Trigonal Sr4In2Ga from first principles

The starting structure is a calculated one from the Alexandria database (agm006012066).

We optimised the atoms and lattice with plane-wave r2SCAN in our DFT code, keeping the symmetry. We then ran the hybrid HSE06 (our DFT code) on the result. For comparison we relaxed it with PBEsol (our DFT code) and the machine-learned potential PET-MAD-S 1.6.

Computing times, on virtual CPUs of a shared AMD EPYC server
Method | k-points | One run
r2SCAN (our DFT code) | 8×8×8 | 1.8 min on 1 CPU
r2SCAN (GPAW) | 8×8×8 | not given
PBEsol (our DFT code) | 8×8×8 | 65 s on 1 CPU
r2SCAN+D4 (our DFT code) | 8×8×8 | 63 s on 1 CPU
HSE06 (our DFT code) | 8×8×8 | 91 s on 16 CPUs
HSEsol (our DFT code) | 8×8×8 | 48 s on 16 CPUs
PET-MAD-S 1.6 | n/a | under 1 s on 1 CPU
One run is the wall time to compute the 7-atom cell from scratch, at fixed geometry with those k-points, plus any analysis of its bands, orbitals and charges, which differs between methods.

HSE06 tends to make a metal's bands too wide and its moments too large, so a GGA is often nearer to measurement. The density of states is a broadened average over interpolated bands, and can be 20% or more from the value at the Fermi level itself.

Property | Method and value
Formation energy (eV/atom) | r2SCAN gives −0.403, PBEsol gives −0.327, PET-MAD-S 1.6 gives −0.431
Volume per atom (Å³) | r2SCAN gives 36.99, PBEsol gives 35.36, PET-MAD-S 1.6 gives 36.68
Bulk modulus (GPa) | PBEsol gives 25, PET-MAD-S 1.6 gives 25
Density of states at E_F (states/eV per atom) | r2SCAN gives 0.88, HSE06 gives 0.80, PBEsol gives 0.91
Shear modulus (GPa) | PBEsol gives 14, PET-MAD-S 1.6 gives 20
Debye temperature from elasticity (K) | PBEsol gives 182, PET-MAD-S 1.6 gives 216
Highest phonon at Γ (cm⁻¹) | PBEsol gives 117, PET-MAD-S 1.6 gives 119

It has no band gap in r2SCAN. It has none in HSE06 or HSEsol either.

At 0 K, PBEsol finds no imaginary vibration at the zone centre.

data_Sr4In2Ga
_symmetry_space_group_name_H-M 'R-3m'
_symmetry_Int_Tables_number 166
_cell_length_a 5.662
_cell_length_b 5.662
_cell_length_c 27.977
_cell_angle_alpha 90
_cell_angle_beta 90
_cell_angle_gamma 120
loop_
_atom_site_label
_atom_site_fract_x
_atom_site_fract_y
_atom_site_fract_z
Ga1 0 0 0
Sr1 0 0 0.1227
Sr2 0 0 0.3728
In1 0 0 0.2509